Relaxed structures: PdAu2

Films of PdAu2 with (10-11) faces were cut to different thicknesses. Each has the bulk's composition, and bare surfaces. The in-plane lattice was held at the bulk's, and all atoms relaxed.

PdAu2 (R-3m), relaxed in r2SCAN:
{"group": "R-3m", "cell": {"a": 2.873, "c": 41.9}, "sites": [["Au", "6c", 0, 0, 0.1124], ["Au", "6c", 0, 0, 0.2788], ["Pd", "3a", 0, 0, 0], ["Pd", "3b", 0, 0, 0.5]]}

PdAu2 (R-3m), relaxed in PBEsol:
{"group": "R-3m", "cell": {"a": 2.842, "c": 41.599}, "sites": [["Au", "6c", 0, 0, 0.1123], ["Au", "6c", 0, 0, 0.2787], ["Pd", "3a", 0, 0, 0], ["Pd", "3b", 0, 0, 0.5]]}

The (10-11) surface of PdAu2 (R-3m), 3.7 Å film, relaxed in r2SCAN:
9
Lattice="14.0653 -0.0056 0 -0.2923 2.8583 0 0 0 16.0088" pbc="T T F"
Au 9.209 0.942 6.807
Au 4.591 1.914 6.799
Pd 13.612 1.392 6.883
Au 11.272 2.597 7.698
Pd 6.741 0.689 8.004
Au 1.918 1.64 8.311
Pd 13.643 2.84 9.125
Au 4.273 0.437 9.202
Au 8.599 2.324 9.21

The (10-11) surface of PdAu2 (R-3m), 3.7 Å film, relaxed in PBEsol:
9
Lattice="13.9621 -0.0005 0 -0.2892 2.8273 0 0 0 16.0088" pbc="T T F"
Au 9.139 0.935 6.763
Pd 13.459 1.377 6.904
Au 4.507 1.889 6.865
Au 11.158 2.57 7.814
Pd 6.692 0.684 8.004
Au 1.937 1.627 8.195
Au 8.588 2.307 9.143
Pd 13.598 2.819 9.105
Au 4.245 0.434 9.245

The (10-11) surface of PdAu2 (R-3m), 6.1 Å film, relaxed in r2SCAN:
15
Lattice="14.0653 -0.0056 0 -0.2923 2.8583 0 0 0 18.4657" pbc="T T F"
Au 9.132 0.934 6.571
Pd 13.703 1.401 6.955
Au 4.449 1.899 7.045
Au 11.274 2.597 7.335
Pd 6.771 0.693 7.984
Au 1.925 1.641 8.384
Au 8.825 2.347 9.005
Pd 13.482 2.823 9.233
Au 4.366 0.446 9.461
Au 11.265 1.152 10.081
Pd 6.419 2.101 10.482
Au 1.916 0.196 11.131
Au 8.742 0.894 11.421
Pd 13.553 1.386 11.511
Au 4.058 1.859 11.895

The (10-11) surface of PdAu2 (R-3m), 6.1 Å film, relaxed in PBEsol:
15
Lattice="13.9621 -0.0005 0 -0.2892 2.8273 0 0 0 18.4657" pbc="T T F"
Au 9.062 0.927 6.588
Pd 13.599 1.391 6.972
Au 4.415 1.88 7.065
Au 11.184 2.572 7.393
Pd 6.721 0.687 8.006
Au 1.912 1.624 8.396
Au 8.767 2.325 9.005
Pd 13.384 2.797 9.233
Au 4.328 0.443 9.461
Au 11.183 1.144 10.07
Pd 6.373 2.08 10.46
Au 1.911 0.195 11.073
Au 8.68 0.888 11.4
Pd 13.458 1.376 11.494
Au 4.033 1.841 11.877

The (10-11) surface of PdAu2 (R-3m), 8.6 Å film, relaxed in r2SCAN:
21
Lattice="14.0653 -0.0056 0 -0.2923 2.8583 0 0 0 20.9226" pbc="T T F"
Au 9.082 0.929 6.539
Pd 13.681 1.399 6.981
Au 4.428 1.897 7.076
Au 11.246 2.594 7.242
Pd 6.745 0.69 7.999
Au 1.913 1.64 8.373
Au 8.805 2.345 8.972
Pd 13.491 2.824 9.282
Au 4.338 0.444 9.503
Au 11.306 1.156 9.896
Pd 6.449 2.104 10.461
Au 1.885 0.193 11.027
Au 8.853 0.905 11.42
Pd 13.473 1.378 11.641
Au 4.093 1.863 11.951
Au 10.986 2.568 12.55
Pd 6.446 0.659 12.923
Au 1.653 1.613 13.681
Au 8.47 2.31 13.846
Pd 13.283 2.803 13.942
Au 4.109 0.42 14.384

The (10-11) surface of PdAu2 (R-3m), 8.6 Å film, relaxed in PBEsol:
21
Lattice="13.9621 -0.0005 0 -0.2892 2.8273 0 0 0 20.9226" pbc="T T F"
Au 9.014 0.922 6.571
Pd 13.582 1.389 7.012
Au 4.392 1.878 7.101
Au 11.159 2.57 7.312
Pd 6.693 0.685 8.027
Au 1.901 1.623 8.405
Au 8.742 2.323 8.983
Pd 13.393 2.798 9.291
Au 4.306 0.44 9.508
Au 11.218 1.147 9.911
Pd 6.403 2.083 10.461
Au 1.877 0.192 11.012
Au 8.788 0.899 11.415
Pd 13.374 1.368 11.631
Au 4.063 1.844 11.94
Au 10.904 2.544 12.518
Pd 6.402 0.655 12.896
Au 1.646 1.597 13.61
Au 8.414 2.289 13.822
Pd 13.186 2.777 13.911
Au 4.08 0.417 14.352
